Computed properties of CaMg2Se3 (P-3m1)

CaMg2Se3 was built from CaMg2S3 (P-3m1) by replacing S by Se.

How was it computed?
We optimised the atoms and lattice with plane-wave HSE06 in VASP, keeping the symmetry. We then ran RPA@r2SCAN (VASP) on the result. For comparison we relaxed it with r2SCAN (VASP).

Computing times, on virtual CPUs of a shared Intel Xeon server
Method | k-points | One run
HSE06 (VASP) | 4×4×2 | 4.5 min on 1 CPU
r2SCAN (VASP) | 8×8×3 | 91 s on 1 CPU
SCAN (VASP) | 8×8×3 | 1.9 min on 1 CPU
TASK (VASP) | 8×8×3 | 9 min on 1 CPU
DD-RSH-CAM (VASP) | 4×4×2 | 3.7 min on 1 CPU
RPA@r2SCAN (VASP) | n/a | 55 min on 16 CPUs
One run is the wall time to compute the 6-atom cell from scratch, at fixed geometry with those k-points, plus any analysis of its bands, orbitals and charges, which differs between methods. One run of DD-RSH-CAM (VASP) leaves out the run for its permittivity. Semilocal runs correct the energies, forces and stresses of HSE06 (VASP) for a coarse k-mesh, and a single run's time leaves them out. The RPA's time for a cell covers about twenty starts of its program, on the primitive cell and several k-meshes, which count as one run.

The RPA's numerical error is about 5 meV per atom in a crystal with a clear gap and 15 in one without, or at times three times that, so it doesn't resolve smaller differences. The HSE06 k-mesh is coarse, which can put its gap about 0.05 eV off.

What does the calculation predict?
Property | Method and value
Band gap (eV) | HSE06 gives 3.23, r2SCAN gives 2.88
Formation energy (eV/atom) | HSE06 gives −1.652, r2SCAN gives −1.725, RPA@r2SCAN gives −1.761
Volume per atom (Å³) | HSE06 gives 22.19, r2SCAN gives 22.26
Harmonic-mean electron mass (m_e) | HSE06 gives 0.357, r2SCAN gives 0.422
Harmonic-mean hole mass (m_e) | HSE06 gives 0.40, r2SCAN gives 0.44

In HSE06 the gap is indirect; the valence edge is mainly Se p; the conduction edge is mainly Mg s and Ca d.

What is known of its stability?
At 0 K, the machine-learned potential PET-OMat-S+D3(BJ) finds no imaginary vibration in a supercell of 24 atoms.

Where are the atoms?
{"space_group": "P-3m1 (No. 164)", "abc_angstrom": [3.972, 3.972, 9.742], "angles": [90, 90, 120], "sites": [["Mg", "2d", 0.3333, 0.6667, 0.3404], ["Se", "1b", 0, 0, 0.5], ["Se", "2d", 0.6667, 0.3333, 0.1853], ["Ca", "1a", 0, 0, 0]]}

Ca has 6 Se at 2.92 Å; Mg has 6 Se at 2.75 to 2.77 Å.